Relaxed structures: SnO2

The outermost plane of Sn on both faces of a (110) film of SnO2 was replaced by Zr, Nb or Hf. The film has 15 atoms in its cell. They relaxed, at the in-plane lattice that an earlier step gave it.

A (110) film of SnO2, about 7 Å thick, relaxed in PBE (VASP):
15
Lattice="5.9214 -0.003 0 -2.7741 5.0187 0 0 0 18.7362" pbc="T T F"
O 2.812 1.64 6.329
O 0.336 3.376 6.329
Sn -1.387 2.509 6.69
Sn 1.574 2.508 7.833
O -0.252 1.407 7.932
O 3.399 3.608 7.932
Sn 0 0 9.368
O 1.869 1.033 9.368
O 1.278 3.982 9.368
O 4.864 0.959 10.804
O -1.716 4.057 10.804
Sn 2.961 -0.001 10.903
Sn -1.387 2.509 12.046
O 2.884 1.509 12.407
O 0.263 3.507 12.407

A (110) film of SnO2, about 7 Å thick, with Zr for the outermost Sn, relaxed in PBE (VASP):
15
Lattice="5.9214 -0.003 0 -2.7741 5.0187 0 0 0 19.0696" pbc="T T F"
O 2.764 1.633 6.545
O 0.383 3.382 6.545
Zr -1.387 2.509 6.88
Sn 1.574 2.508 7.974
O -0.337 1.383 8.101
O 3.484 3.633 8.101
Sn 0 0 9.535
O 1.85 1.023 9.535
O 1.297 3.993 9.535
O 4.93 1.018 10.969
O -1.782 3.998 10.969
Sn 2.961 -0.001 11.096
Zr -1.387 2.509 12.19
O 2.854 1.472 12.525
O 0.294 3.544 12.525

A (110) film of SnO2, about 7 Å thick, with Nb for the outermost Sn, relaxed in PBE (VASP):
15
Lattice="5.9214 -0.003 0 -2.7741 5.0187 0 0 0 19.0696" pbc="T T F"
O 2.974 1.83 6.188
O 0.173 3.186 6.188
Nb -1.387 2.509 6.908
Sn 1.574 2.508 7.884
O -0.544 1.315 8.064
O 3.692 3.701 8.064
Sn 0 0 9.535
O 1.814 1.003 9.535
O 1.333 4.013 9.535
O 5.098 1.157 11.006
O -1.95 3.858 11.006
Sn 2.961 -0.001 11.186
Nb -1.387 2.509 12.162
O 3.131 1.545 12.881
O 0.016 3.471 12.881

A (110) film of SnO2, about 7 Å thick, with Hf for the outermost Sn, relaxed in PBE (VASP):
15
Lattice="5.9214 -0.003 0 -2.7741 5.0187 0 0 0 19.0696" pbc="T T F"
O 2.779 1.641 6.549
O 0.368 3.375 6.549
Hf -1.387 2.509 6.914
Sn 1.574 2.508 7.964
O -0.355 1.379 8.106
O 3.503 3.636 8.106
Sn 0 0 9.535
O 1.846 1.02 9.535
O 1.301 3.995 9.535
O 4.943 1.032 10.963
O -1.795 3.984 10.963
Sn 2.961 -0.001 11.106
Hf -1.387 2.509 12.156
O 2.867 1.48 12.521
O 0.28 3.535 12.521
